Relaxed structures: Li2PbF6

In Li2PbF6, every Pb atom was replaced by Ge or Sn. Each began in the structure of Li2PbF6, and the atoms and the lattice relaxed within its symmetry.

Li2PbF6 (R3), relaxed in r2SCAN (VASP):
{"group": "R3", "cell": {"a": 5.269, "c": 13.685}, "sites": [["F", "9b", 0.0006, 0.336, 0.262], ["F", "9b", 0.0264, 0.7233, 0.1], ["Li", "3a", 0, 0, 0], ["Li", "3a", 0, 0, 0.1988], ["Pb", "3a", 0, 0, 0.5099]]}

Li2PbF6 (R3), relaxed in HSEsol (VASP):
{"group": "R3", "cell": {"a": 5.263, "c": 13.779}, "sites": [["F", "9b", 0.0077, 0.3367, 0.0728], ["F", "9b", 0.0625, 0.7025, 0.5657], ["Li", "3a", 0, 0, 0.8014], ["Li", "3a", 0, 0, 0.9989], ["Pb", "3a", 0, 0, 0.4896]]}

Li2PbF6 (R3), relaxed in PBEsol+D3 (SIESTA):
{"group": "R3", "cell": {"a": 5.31, "c": 13.611}, "sites": [["F", "9b", 0.0042, 0.3338, 0.2637], ["F", "9b", 0.015, 0.7157, 0.0997], ["Li", "3a", 0, 0, 0.1998], ["Li", "3a", 0, 0, 0.9966], ["Pb", "3a", 0, 0, 0.5081]]}

Li2GeF6 (R3), relaxed in PBEsol (VASP):
{"group": "R3", "cell": {"a": 4.992, "c": 13.573}, "sites": [["F", "9b", 0.0077, 0.6122, 0.2289], ["F", "9b", 0.0448, 0.3594, 0.0772], ["Ge", "3a", 0, 0, 0.4892], ["Li", "3a", 0, 0, 0.7988], ["Li", "3a", 0, 0, 0.9989]]}

Li2GeF6 (R3), relaxed in r2SCAN (VASP):
{"group": "R3", "cell": {"a": 4.95, "c": 13.382}, "sites": [["F", "9b", 0.0181, 0.3083, 0.59], ["F", "9b", 0.0591, 0.7186, 0.1037], ["Ge", "3a", 0, 0, 0.5107], ["Li", "3a", 0, 0, 0.001], ["Li", "3a", 0, 0, 0.2018]]}

Li2GeF6 (R3), relaxed in HSE06 (VASP):
{"group": "R3", "cell": {"a": 5.002, "c": 13.637}, "sites": [["F", "9b", 0.0099, 0.6096, 0.2279], ["F", "9b", 0.048, 0.3609, 0.078], ["Ge", "3a", 0, 0, 0.4889], ["Li", "3a", 0, 0, 0.7992], ["Li", "3a", 0, 0, 0.9992]]}

Li2GeF6 (R3), relaxed in PBEsol+D3 (SIESTA):
{"group": "R3", "cell": {"a": 4.983, "c": 13.467}, "sites": [["F", "9b", 0.0067, 0.6222, 0.2302], ["F", "9b", 0.0392, 0.3606, 0.0756], ["Ge", "3a", 0, 0, 0.4901], ["Li", "3a", 0, 0, 0.0002], ["Li", "3a", 0, 0, 0.7977]]}

Li2SnF6 (R3), relaxed in PBEsol (VASP) (doubtful):
{"group": "R3", "cell": {"a": 5.199, "c": 13.834}, "sites": [["F", "9b", 0.0203, 0.3445, 0.074], ["F", "9b", 0.0608, 0.7123, 0.5651], ["Li", "3a", 0, 0, 0.8006], ["Li", "3a", 0, 0, 0.9983], ["Sn", "3a", 0, 0, 0.4893]]}

Li2SnF6 (R3), relaxed in r2SCAN (VASP):
{"group": "R3", "cell": {"a": 5.154, "c": 13.662}, "sites": [["F", "9b", 0.0178, 0.3428, 0.0734], ["F", "9b", 0.0572, 0.708, 0.5656], ["Li", "3a", 0, 0, 0.8013], ["Li", "3a", 0, 0, 0.9977], ["Sn", "3a", 0, 0, 0.4892]]}

Li2SnF6 (R3), relaxed in HSEsol (VASP):
{"group": "R3", "cell": {"a": 5.158, "c": 13.724}, "sites": [["F", "9b", 0.01, 0.3218, 0.5922], ["F", "9b", 0.0142, 0.6186, 0.7685], ["Li", "3a", 0, 0, 0.0023], ["Li", "3a", 0, 0, 0.1993], ["Sn", "3a", 0, 0, 0.5109]]}

Li2SnF6 (R3), relaxed in HSE06 (VASP):
{"group": "R3", "cell": {"a": 5.217, "c": 13.919}, "sites": [["F", "9b", 0.0107, 0.3206, 0.5917], ["F", "9b", 0.0127, 0.6148, 0.7691], ["Li", "3a", 0, 0, 0.0022], ["Li", "3a", 0, 0, 0.199], ["Sn", "3a", 0, 0, 0.5111]]}

Li2SnF6 (R3), relaxed in PBEsol+D3 (SIESTA):
{"group": "R3", "cell": {"a": 5.195, "c": 13.659}, "sites": [["F", "9b", 0.0036, 0.321, 0.5944], ["F", "9b", 0.0177, 0.634, 0.7675], ["Li", "3a", 0, 0, 0.2005], ["Li", "3a", 0, 0, 0.9991], ["Sn", "3a", 0, 0, 0.5095]]}

Li2SnF6 (R3), held on the lattice of Li2PbF6, relaxed in PBEsol (VASP) (doubtful):
{"group": "R3", "cell": {"a": 5.31, "c": 13.887}, "sites": [["F", "9b", 0.0128, 0.6089, 0.769], ["F", "9b", 0.0133, 0.3197, 0.5922], ["Li", "3a", 0, 0, 0.0006], ["Li", "3a", 0, 0, 0.1989], ["Sn", "3a", 0, 0, 0.5113]]}

Li2SnF6 (R3), held on the lattice of Li2PbF6, relaxed in r2SCAN (VASP):
{"group": "R3", "cell": {"a": 5.269, "c": 13.682}, "sites": [["F", "9b", 0.0122, 0.3579, 0.2595], ["F", "9b", 0.0137, 0.6134, 0.7683], ["Li", "3a", 0, 0, 0.0009], ["Li", "3a", 0, 0, 0.1994], ["Sn", "3a", 0, 0, 0.5112]]}

Li2SnF6 (R3), held on the lattice of Li2PbF6, relaxed in HSE06 (VASP):
{"group": "R3", "cell": {"a": 5.326, "c": 14.001}, "sites": [["F", "9b", 0.0307, 0.3482, 0.0753], ["F", "9b", 0.074, 0.7303, 0.5632], ["Li", "3a", 0, 0, 0.8026], ["Li", "3a", 0, 0, 0.9993], ["Sn", "3a", 0, 0, 0.4881]]}

Li2SnF6 (R3), held on the lattice of Li2PbF6, relaxed in PBEsol+D3 (SIESTA):
{"group": "R3", "cell": {"a": 5.31, "c": 13.608}, "sites": [["F", "9b", 0.0063, 0.3181, 0.5941], ["F", "9b", 0.0148, 0.6228, 0.7675], ["Li", "3a", 0, 0, 0.2018], ["Li", "3a", 0, 0, 0.9981], ["Sn", "3a", 0, 0, 0.5099]]}
